Relaxed structures: PbCd4SSe4

In PbCd4SSe4, every Cd atom was replaced by Mg, Zn or Hg. Each began in the structure of PbCd4SSe4, and the atoms and the lattice relaxed within its symmetry.

PbCd4SSe4 (R3m), unstable to distortion according to a learned potential, relaxed in PBEsol (VASP):
{"group": "R3m", "cell": {"a": 4.011, "c": 49.276}, "sites": [["Cd", "3a", 0, 0, 0.0054], ["Cd", "3a", 0, 0, 0.1966], ["Cd", "3a", 0, 0, 0.3992], ["Cd", "3a", 0, 0, 0.7978], ["Pb", "3a", 0, 0, 0.601], ["S", "3a", 0, 0, 0.7018], ["Se", "3a", 0, 0, 0.0985], ["Se", "3a", 0, 0, 0.3064], ["Se", "3a", 0, 0, 0.4977], ["Se", "3a", 0, 0, 0.8956]]}

PbMg4SSe4 (R3m), relaxed in PBEsol (VASP):
{"group": "R3m", "cell": {"a": 3.891, "c": 48.548}, "sites": [["Mg", "3a", 0, 0, 0.0067], ["Mg", "3a", 0, 0, 0.1952], ["Mg", "3a", 0, 0, 0.3997], ["Mg", "3a", 0, 0, 0.7974], ["Pb", "3a", 0, 0, 0.601], ["S", "3a", 0, 0, 0.7033], ["Se", "3a", 0, 0, 0.0986], ["Se", "3a", 0, 0, 0.3089], ["Se", "3a", 0, 0, 0.4963], ["Se", "3a", 0, 0, 0.8931]]}

PbZn4SSe4 (R3m), unstable to distortion according to a learned potential, relaxed in PBEsol (VASP):
{"group": "R3m", "cell": {"a": 3.784, "c": 47.218}, "sites": [["Pb", "3a", 0, 0, 0.3991], ["S", "3a", 0, 0, 0.2964], ["Se", "3a", 0, 0, 0.1087], ["Se", "3a", 0, 0, 0.504], ["Se", "3a", 0, 0, 0.6893], ["Se", "3a", 0, 0, 0.9014], ["Zn", "3a", 0, 0, 0.2033], ["Zn", "3a", 0, 0, 0.5998], ["Zn", "3a", 0, 0, 0.8061], ["Zn", "3a", 0, 0, 0.9919]]}

PbHg4SSe4 (R3m), unstable to distortion according to a learned potential, relaxed in PBEsol (VASP):
{"group": "R3m", "cell": {"a": 4.044, "c": 49.485}, "sites": [["Hg", "3a", 0, 0, 0.2022], ["Hg", "3a", 0, 0, 0.6008], ["Hg", "3a", 0, 0, 0.8032], ["Hg", "3a", 0, 0, 0.9945], ["Pb", "3a", 0, 0, 0.3988], ["S", "3a", 0, 0, 0.2993], ["Se", "3a", 0, 0, 0.103], ["Se", "3a", 0, 0, 0.5015], ["Se", "3a", 0, 0, 0.6951], ["Se", "3a", 0, 0, 0.9015]]}

PbMg4SSe4 (R3m), held on the lattice of PbCd4SSe4, relaxed in r2SCAN (VASP):
{"group": "R3m", "cell": {"a": 4.052, "c": 49.86}, "sites": [["Mg", "3a", 0, 0, 0.0063], ["Mg", "3a", 0, 0, 0.1954], ["Mg", "3a", 0, 0, 0.3998], ["Mg", "3a", 0, 0, 0.7975], ["Pb", "3a", 0, 0, 0.6009], ["S", "3a", 0, 0, 0.7032], ["Se", "3a", 0, 0, 0.0986], ["Se", "3a", 0, 0, 0.3087], ["Se", "3a", 0, 0, 0.4964], ["Se", "3a", 0, 0, 0.8931]]}

PbMg4SSe4 (R3m), held on the lattice of PbCd4SSe4, relaxed in PBEsol (VASP):
{"group": "R3m", "cell": {"a": 4.011, "c": 49.275}, "sites": [["Mg", "3a", 0, 0, 0.2025], ["Mg", "3a", 0, 0, 0.6004], ["Mg", "3a", 0, 0, 0.8044], ["Mg", "3a", 0, 0, 0.9937], ["Pb", "3a", 0, 0, 0.3991], ["S", "3a", 0, 0, 0.297], ["Se", "3a", 0, 0, 0.1066], ["Se", "3a", 0, 0, 0.5035], ["Se", "3a", 0, 0, 0.6915], ["Se", "3a", 0, 0, 0.9014]]}
